Relaxed structures: Sc4Ru3Ga

Films of Sc4Ru3Ga with (10-10) faces were cut to different thicknesses. Each has the bulk's composition, and bare surfaces. Indices refer to the conventional cell of the ordered crystal (R-3m). On the cubic axes of the simpler crystal in which Ga and Ru aren't told apart, (10-10) is of the type {211}. The in-plane lattice was held at the bulk's, and all atoms relaxed.

Sc4Ru3Ga (R-3m), relaxed in PBEsol:
{"group": "R-3m", "cell": {"a": 4.52, "c": 22.168}, "sites": [["Ga", "3b", 0, 0, 0.5], ["Ru", "3a", 0, 0, 0], ["Ru", "6c", 0, 0, 0.2479], ["Sc", "6c", 0, 0, 0.1208], ["Sc", "6c", 0, 0, 0.3718]]}

The (10-10) surface of Sc4Ru3Ga (R-3m), 3.9 Å film, relaxed in r2SCAN:
24
Lattice="4.5605 0 0 0 22.3534 0 0 0 15.6098" pbc="T T F"
Sc 2.28 4.862 6.009
Ga 2.28 18.989 6.131
Sc 2.28 14.736 6.268
Sc 2.28 21.734 6.269
Sc 2.28 10.185 6.879
Ru 2.28 7.616 6.986
Sc 0 17.571 7.289
Ru 0 20.452 7.307
Ru 2.28 2.383 7.364
Ru 2.28 16.937 7.563
Sc 0 6.692 7.681
Ga 0 3.726 7.805
Ru 0 14.902 7.805
Sc 0 0.759 7.929
Ru 2.28 12.868 8.047
Ru 2.28 5.068 8.246
Ru 0 9.353 8.303
Sc 0 12.233 8.321
Ru 2.28 22.188 8.624
Sc 2.28 19.62 8.73
Sc 2.28 8.07 9.341
Sc 2.28 15.069 9.342
Ga 2.28 10.816 9.479
Sc 2.28 2.589 9.6

The (10-10) surface of Sc4Ru3Ga (R-3m), 3.9 Å film, relaxed in PBEsol:
24
Lattice="4.52 0 0 0 22.1676 0 0 0 15.6098" pbc="T T F"
Sc 2.26 4.872 6.034
Ga 2.26 18.848 6.161
Sc 2.26 14.634 6.269
Sc 2.26 21.582 6.26
Sc 2.26 10.074 6.859
Ru 2.26 7.558 7.006
Ru 2.26 2.372 7.323
Sc 0 17.455 7.342
Ru 0 20.299 7.318
Ru 2.26 16.791 7.586
Sc 0 6.6 7.735
Ga 0 3.695 7.805
Ru 0 14.778 7.805
Sc 0 0.789 7.875
Ru 2.26 12.766 8.023
Ru 2.26 5.017 8.287
Ru 0 9.258 8.291
Sc 0 12.102 8.268
Ru 2.26 21.999 8.604
Sc 2.26 19.483 8.751
Sc 2.26 7.975 9.35
Sc 2.26 14.923 9.34
Ga 2.26 10.708 9.448
Sc 2.26 2.517 9.576

The (10-10) surface of Sc4Ru3Ga (R-3m), 5.2 Å film, relaxed in r2SCAN:
32
Lattice="4.5605 0 0 0 22.3534 0 0 0 16.9147" pbc="T T F"
Ru 2.28 13.456 6.19
Sc 2.28 15.863 6.291
Sc 2.28 4.911 6.371
Sc 2.28 9.981 6.393
Ru 2.28 7.63 6.7
Ga 2.28 18.951 6.665
Sc 2.28 21.731 6.931
Sc 0 12.279 7.081
Ru 2.28 2.588 7.424
Ru 0 14.983 7.524
Sc 0 17.639 7.606
Sc 0 6.768 7.719
Ga 0 3.842 7.845
Ru 0 9.577 7.969
Ru 0 20.507 7.998
Sc 0 1.061 8.251
Sc 2.28 13.842 8.663
Ru 2.28 5.325 8.945
Ru 2.28 16.749 8.917
Ga 2.28 11.06 9.07
Sc 2.28 8.134 9.195
Sc 2.28 19.616 9.309
Ru 2.28 22.272 9.391
Ru 0 12.314 9.49
Sc 2.28 2.623 9.834
Sc 0 15.524 9.984
Ru 0 7.273 10.215
Ga 0 18.304 10.249
Sc 0 4.921 10.521
Sc 0 9.991 10.544
Sc 0 21.392 10.623
Ru 0 1.446 10.724

The (10-10) surface of Sc4Ru3Ga (R-3m), 5.2 Å film, relaxed in PBEsol:
32
Lattice="4.52 0 0 0 22.1676 0 0 0 16.9147" pbc="T T F"
Ru 2.26 13.311 6.234
Sc 2.26 15.718 6.301
Sc 2.26 4.881 6.368
Sc 2.26 9.919 6.401
Ru 2.26 7.567 6.734
Ga 2.26 18.804 6.684
Sc 2.26 21.572 6.943
Sc 0 12.17 7.076
Ru 2.26 2.574 7.43
Ru 0 14.845 7.532
Sc 0 17.486 7.611
Sc 0 6.715 7.71
Ga 0 3.827 7.853
Ru 0 9.503 7.984
Ru 0 20.342 8.017
Sc 0 1.07 8.236
Sc 2.26 13.708 8.679
Ru 2.26 5.275 8.93
Ru 2.26 16.604 8.897
Ga 2.26 10.951 9.061
Sc 2.26 8.063 9.204
Sc 2.26 19.46 9.304
Ru 2.26 22.101 9.382
Ru 0 12.204 9.485
Sc 2.26 2.609 9.839
Sc 0 15.374 9.971
Ru 0 7.211 10.181
Ga 0 18.142 10.231
Sc 0 4.859 10.514
Sc 0 9.897 10.547
Sc 0 21.228 10.614
Ru 0 1.467 10.681

The (10-10) surface of Sc4Ru3Ga (R-3m), 6.5 Å film, relaxed in r2SCAN:
40
Lattice="4.5605 0 0 0 22.3534 0 0 0 18.2196" pbc="T T F"
Sc 2.28 10.187 6.436
Sc 2.28 5.011 6.467
Sc 2.28 15.677 6.562
Ga 2.28 18.739 6.601
Sc 2.28 21.574 6.559
Ru 2.28 7.38 6.684
Ru 2.28 1.934 6.778
Ru 2.28 12.87 6.813
Ga 0 3.696 7.531
Ru 0 9.411 7.731
Sc 0 12.167 7.745
Ru 0 20.439 7.698
Ru 0 14.916 7.755
Sc 0 17.613 7.816
Sc 0 0.9 7.878
Sc 0 6.694 7.855
Ru 2.28 0 9.11
Sc 2.28 2.741 9.071
Sc 2.28 8.377 9.081
Ga 2.28 11.177 9.11
Sc 2.28 13.977 9.139
Ru 2.28 16.762 9.069
Sc 2.28 19.613 9.148
Ru 2.28 5.592 9.15
Sc 0 21.453 10.341
Sc 0 4.741 10.404
Sc 0 15.659 10.365
Ru 0 1.915 10.521
Ru 0 7.438 10.464
Sc 0 10.187 10.475
Ru 0 12.943 10.489
Ga 0 18.657 10.689
Ru 2.28 9.484 11.406
Ru 2.28 20.419 11.441
Ru 2.28 14.973 11.535
Ga 2.28 3.614 11.619
Sc 2.28 0.78 11.661
Sc 2.28 6.677 11.658
Sc 2.28 12.166 11.784
Sc 2.28 17.343 11.753

The (10-10) surface of Sc4Ru3Ga (R-3m), 6.5 Å film, relaxed in PBEsol:
40
Lattice="4.52 0 0 0 22.1676 0 0 0 18.2196" pbc="T T F"
Sc 2.26 10.098 6.445
Sc 2.26 4.965 6.484
Sc 2.26 15.526 6.565
Ga 2.26 18.612 6.586
Sc 2.26 21.438 6.566
Ru 2.26 7.343 6.731
Ru 2.26 1.987 6.825
Ru 2.26 12.768 6.826
Ga 0 3.64 7.51
Ru 0 9.326 7.748
Sc 0 12.054 7.739
Ru 0 14.788 7.748
Ru 0 20.284 7.685
Sc 0 17.462 7.822
Sc 0 0.899 7.905
Sc 0 6.631 7.879
Ru 2.26 0 9.11
Sc 2.26 2.737 9.102
Sc 2.26 8.311 9.091
Ga 2.26 11.084 9.11
Sc 2.26 13.856 9.128
Ru 2.26 16.614 9.051
Sc 2.26 19.43 9.117
Ru 2.26 5.554 9.168
Sc 0 15.537 10.341
Sc 0 21.268 10.315
Sc 0 4.706 10.397
Ru 0 1.884 10.534
Ru 0 7.38 10.471
Sc 0 10.113 10.48
Ru 0 12.841 10.472
Ga 0 18.528 10.71
Ru 2.26 9.399 11.394
Ru 2.26 20.181 11.395
Ru 2.26 14.824 11.489
Ga 2.26 3.555 11.633
Sc 2.26 0.729 11.654
Sc 2.26 6.642 11.655
Sc 2.26 17.203 11.735
Sc 2.26 12.069 11.774
